Relaxed structures: Sc3YN2

Hydrostatic pressure was applied to Sc3YN2. The atoms and the lattice relaxed at each pressure.

Sc3YN2 (P63/mmc), at 2 GPa, relaxed in r2SCAN (VASP):
{"group": "P6_3/mmc", "cell": {"a": 3.226, "c": 22.059}, "sites": [["N", "4f", "1/3", "2/3", 0.5602], ["Sc", "2a", 0, 0, 0], ["Sc", "4f", "1/3", "2/3", 0.1132], ["Y", "2b", 0, 0, 0.25]]}

Sc3YN2 (P63/mmc), at 2 GPa, relaxed in PBEsol (VASP):
{"group": "P6_3/mmc", "cell": {"a": 3.192, "c": 21.807}, "sites": [["N", "4f", "1/3", "2/3", 0.5607], ["Sc", "2a", 0, 0, 0], ["Sc", "4f", "1/3", "2/3", 0.1133], ["Y", "2b", 0, 0, 0.25]]}

Sc3YN2 (P63/mmc), at 4 GPa, relaxed in r2SCAN (VASP):
{"group": "P6_3/mmc", "cell": {"a": 3.209, "c": 21.882}, "sites": [["N", "4f", "1/3", "2/3", 0.5605], ["Sc", "2a", 0, 0, 0], ["Sc", "4f", "1/3", "2/3", 0.114], ["Y", "2b", 0, 0, 0.25]]}

Sc3YN2 (P63/mmc), at 4 GPa, relaxed in PBEsol (VASP):
{"group": "P6_3/mmc", "cell": {"a": 3.175, "c": 21.629}, "sites": [["N", "4f", "1/3", "2/3", 0.561], ["Sc", "2a", 0, 0, 0], ["Sc", "4f", "1/3", "2/3", 0.1141], ["Y", "2b", 0, 0, 0.25]]}

Sc3YN2 (P63/mmc), at 6 GPa, relaxed in r2SCAN (VASP):
{"group": "P6_3/mmc", "cell": {"a": 3.193, "c": 21.722}, "sites": [["N", "4f", "1/3", "2/3", 0.5608], ["Sc", "2a", 0, 0, 0], ["Sc", "4f", "1/3", "2/3", 0.1147], ["Y", "2b", 0, 0, 0.25]]}

Sc3YN2 (P63/mmc), at 6 GPa, relaxed in PBEsol (VASP):
{"group": "P6_3/mmc", "cell": {"a": 3.159, "c": 21.465}, "sites": [["N", "4f", "1/3", "2/3", 0.5613], ["Sc", "2a", 0, 0, 0], ["Sc", "4f", "1/3", "2/3", 0.1149], ["Y", "2b", 0, 0, 0.25]]}

Sc3YN2 (P63/mmc), at 8 GPa, relaxed in r2SCAN (VASP):
{"group": "P6_3/mmc", "cell": {"a": 3.177, "c": 21.574}, "sites": [["N", "4f", "1/3", "2/3", 0.561], ["Sc", "2a", 0, 0, 0], ["Sc", "4f", "1/3", "2/3", 0.1154], ["Y", "2b", 0, 0, 0.25]]}

Sc3YN2 (P63/mmc), at 8 GPa, relaxed in PBEsol (VASP):
{"group": "P6_3/mmc", "cell": {"a": 3.144, "c": 21.312}, "sites": [["N", "4f", "1/3", "2/3", 0.5615], ["Sc", "2a", 0, 0, 0], ["Sc", "4f", "1/3", "2/3", 0.1156], ["Y", "2b", 0, 0, 0.25]]}
